Relaxed structures: BeF2

The crystal structure of BeF2 was changed from P3121 to P6222 or fluorite. The composition was held, and the atoms and the lattice relaxed within each structure's symmetry.

BeF2 (P3121), relaxed in PBEsol (Quantum ESPRESSO):
{"group": "P3_121", "cell": {"a": 4.78, "c": 5.23}, "sites": [["Be", "3a", 0, 0.4717, "2/3"], ["F", "6c", 0.152, 0.7356, 0.4556]]}

BeF2 (P3121), relaxed in LDA (GPAW):
{"group": "P3_121", "cell": {"a": 4.577, "c": 5.048}, "sites": [["Be", "3a", 0, 0.4547, "2/3"], ["F", "6c", 0.1148, 0.7078, 0.433]]}

BeF2 (P6222), relaxed in LDA (GPAW):
{"group": "P6_222", "cell": {"a": 4.836, "c": 5.314}, "sites": [["Be", "3c", 0, 0.5, "2/3"], ["F", "6j", 0.2079, 0.4157, 0.5]]}

BeF2 (Fm-3m), unstable to distortion according to a learned potential, relaxed in r2SCAN (VASP) (doubtful):
{"group": "Fm-3m", "cell": {"a": 4.519}, "sites": [["Be", "4a", 0, 0, 0], ["F", "8c", 0.25, 0.25, 0.25]]}

BeF2 (Fm-3m), unstable to distortion according to a learned potential, relaxed in LDA (GPAW):
{"group": "Fm-3m", "cell": {"a": 4.471}, "sites": [["Be", "4a", 0, 0, 0], ["F", "8c", 0.25, 0.25, 0.25]]}
